Computed properties of YIn5N6 (P-3m1)

This crystal was modelled from YSc5N6 (P-3m1; itself made from ScN by substitution) by replacing Sc by Ga, then replacing Ga by In.

Method
Structure relaxed by r2SCAN in the program VASP. Relaxed separately: PBEsol (VASP) and the machine-learned potential PET-OMat-S+D3(BJ).

Computing times, on virtual CPUs of a shared AMD EPYC server
Method | k-points | One run
r2SCAN (VASP) | 9×9×2 | not given
PBEsol (VASP) | 9×9×2 | not given
rSCAN (GPAW) | 9×9×2 | 7.6 min on 8 CPUs
PBE0@PBE (GPAW) | 5×5×1 | 2.2 min on 4 CPUs
G0W0@PBE (VASP) | 4×4×1 | not given
PET-OMat-S+D3(BJ) | n/a | under 1 s on 1 CPU
One run is the wall time to compute the 12-atom cell from scratch, at fixed geometry with those k-points, plus any analysis of its bands, orbitals and charges, which differs between methods.

Structure
The crystal is trigonal (P-3m1). Its primitive cell in POSCAR format:
YIn5N6
1.0
3.3398 0 0
-1.6699 2.8923 0
0 0 16.1447
N In Y
6 5 1
Direct
0.3333 0.6667 0.9145
0 0 0.7486
0.6667 0.3333 0.5828
0.3333 0.6667 0.4172
0 0 0.2514
0.6667 0.3333 0.0855
0.6667 0.3333 0.8314
0.3333 0.6667 0.6656
0 0 0.5
0.6667 0.3333 0.3344
0.3333 0.6667 0.1686
0 0 0

Properties
Property | r2SCAN | PBEsol | PET-OMat-S+D3(BJ)
Band gap (eV) | 0.82 | 0.42 | n/a
Formation energy (eV/atom) | −0.297 | −0.202 | −0.230
Volume per atom (Å³) | 13.00 | 12.85 | 13.02
Bulk modulus (GPa) | n/a | 175 | 156

In r2SCAN the gap is nearly direct; the valence edge is mainly N p; the conduction edge is mainly In s and N s. The hybrid PBE0@PBE in the program GPAW disagrees on the band gap, giving 1.86 eV. Local-orbital LDA in the program SIESTA disagrees on the formation energy, giving −0.551 eV/atom. The tight-binding model GFN1-xTB has no result, as it failed a test of convergence.

Stability
At 0 K, PBEsol finds no imaginary vibration at the zone centre.